Crystal record: Cd5Hg2STe6 (Cm)

This crystal was modelled from Cd5Zn2STe6 (Cm; itself made from CdTe by substitution) by replacing Zn by Hg.

Structure relaxed by r2SCAN in the program VASP. Also run on that structure: the hybrid HSE06 (VASP). Relaxed separately: PBEsol (Quantum ESPRESSO).

Computing times, on virtual CPUs of a shared Intel Xeon server
Method | k-points | One run
r2SCAN (VASP) | 7×7×2 | not given
r2SCAN (GPAW) | 7×7×2 | 12 min on 8 CPUs
PBEsol (Quantum ESPRESSO) | 7×7×2 | not given
HSE06 (VASP) | 4×4×1 | not given
One run is the wall time to compute the 14-atom cell from scratch, at fixed geometry with those k-points, plus any analysis of its bands, orbitals and charges, which differs between methods.

Spin-orbit coupling is left out of the properties listed below, though the crystal holds Hg and Te. The formation energy's elemental references include the S8 molecule.

The crystal is monoclinic (Cm). Its primitive cell in POSCAR format:
Cd5Hg2STe6
1.0
7.5805 -2.291 0.018
7.5805 2.291 0.018
-1.3457 0 13.6057
S Hg Cd Te
1 2 5 6
Direct
0.5328 0.5328 0.8957
0.5731 0.5731 0.2764
0.6982 0.6982 0.8594
0.0036 0.0036 0.9813
0.2928 0.2928 0.1411
0.8596 0.8596 0.4358
0.1414 0.1414 0.5719
0.4324 0.4324 0.7336
0.3953 0.3953 0.3246
0.677 0.677 0.4616
0.9637 0.9637 0.6198
0.2462 0.2462 0.7547
0.8248 0.8248 0.0289
0.1092 0.1092 0.1652

Property | r2SCAN | HSE06 | PBEsol
Band gap (eV) | 0.57 | 0.96 | 0.11
Formation energy (eV/atom) | −0.468 | n/a | −0.313
Volume per atom (Å³) | 33.76 | n/a | 32.92
Harmonic-mean electron mass (m_e) | 0.059 | n/a | n/a
Harmonic-mean hole mass (m_e) | 0.15 | n/a | n/a

In r2SCAN the gap is direct; the valence edge is mainly Te p; the conduction edge is mainly Cd s, Te s and Hg s.

At 0 K, the machine-learned potential PET-OMat-S+D3(BJ) finds no imaginary vibration in a supercell of 56 atoms.